Relaxed structures: IrSnO4

Biaxial strain was applied to IrSnO4 in the (100) plane. Positive strain is tensile. Indices refer to the conventional cell of the ordered crystal (Cmmm). On the tetragonal axes of the simpler crystal in which Sn and Ir aren't told apart, (100) is of the type {110}. The atoms and the rest of the lattice relaxed, so that the only stress is the imposed one.

IrSnO4 (Cmmm), +1% biaxial strain in the (100) plane, spin-polarized, relaxed in PBE (VASP):
{"group": "Cmmm", "cell": {"a": 6.615, "b": 6.729, "c": 3.263}, "sites": [["Ir", "2c", 0, 0.5, 0.5], ["O", "4h", 0.1965, 0, 0.5], ["O", "4i", 0, 0.3187, 0], ["Sn", "2a", 0, 0, 0]]}

IrSnO4 (Cmmm), +2% biaxial strain in the (100) plane, spin-polarized, relaxed in PBE (VASP):
{"group": "Cmmm", "cell": {"a": 6.593, "b": 6.795, "c": 3.296}, "sites": [["Ir", "2c", 0, 0.5, 0.5], ["O", "4h", 0.1959, 0, 0.5], ["O", "4i", 0, 0.3198, 0], ["Sn", "2a", 0, 0, 0]]}

IrSnO4 (Cmmm), +3% biaxial strain in the (100) plane, spin-polarized, relaxed in PBE (VASP):
{"group": "Cmmm", "cell": {"a": 6.571, "b": 6.862, "c": 3.328}, "sites": [["Ir", "2c", 0, 0.5, 0.5], ["O", "4h", 0.1954, 0, 0.5], ["O", "4i", 0, 0.321, 0], ["Sn", "2a", 0, 0, 0]]}

IrSnO4 (Cmmm), +3% biaxial strain in the (100) plane, other dimensions held, spin-polarized, relaxed in PBE (VASP):
{"group": "Cmmm", "cell": {"a": 6.638, "b": 6.862, "c": 3.328}, "sites": [["Ir", "2c", 0, 0.5, 0.5], ["O", "4h", 0.1959, 0, 0.5], ["O", "4i", 0, 0.3213, 0], ["Sn", "2a", 0, 0, 0]]}
